Relaxed structures: Pt3NiSe8

In Pt3NiSe8, every Se atom was replaced by S or Te. Each began in the structure of Pt3NiSe8, and the atoms and the lattice relaxed within its symmetry.

Pt3NiSe8 (R-3m), relaxed in rev-vdW-DF2 (VASP):
{"group": "R-3m", "cell": {"a": 7.362, "c": 16.708}, "sites": [["Ni", "3a", 0, 0, 0], ["Pt", "9e", 0, 0.5, 0], ["Se", "6c", 0, 0, 0.2529], ["Se", "18h", 0.0113, 0.5057, 0.7445]]}

Pt3NiS8 (R-3m), relaxed in rev-vdW-DF2 (VASP):
{"group": "R-3m", "cell": {"a": 6.999, "c": 16.306}, "sites": [["Ni", "3a", 0, 0, 0], ["Pt", "9e", 0, 0.5, 0], ["S", "6c", 0, 0, 0.2555], ["S", "18h", 0.0127, 0.5064, 0.7413]]}

Pt3NiTe8 (R-3m), relaxed in rev-vdW-DF2 (VASP):
{"group": "R-3m", "cell": {"a": 7.879, "c": 17.444}, "sites": [["Ni", "3a", 0, 0, 0], ["Pt", "9e", 0, 0.5, 0], ["Te", "6c", 0, 0, 0.251], ["Te", "18h", 0.0105, 0.5052, 0.747]]}

Pt3NiTe8 (R-3m), held on the lattice of Pt3NiSe8, relaxed in r2SCAN+D3(BJ) (VASP):
{"group": "R-3m", "cell": {"a": 7.297, "c": 16.917}, "sites": [["Ni", "3a", 0, 0, 0], ["Pt", "9e", 0, 0.5, 0], ["Te", "6c", 0, 0, 0.2418], ["Te", "18h", 0.0116, 0.5058, 0.7561]]}

Pt3NiTe8 (R-3m), held on the lattice of Pt3NiSe8, relaxed in rev-vdW-DF2 (VASP):
{"group": "R-3m", "cell": {"a": 7.362, "c": 16.705}, "sites": [["Ni", "3a", 0, 0, 0], ["Pt", "9e", 0, 0.5, 0], ["Te", "6c", 0, 0, 0.2407], ["Te", "18h", 0.0118, 0.5059, 0.7574]]}
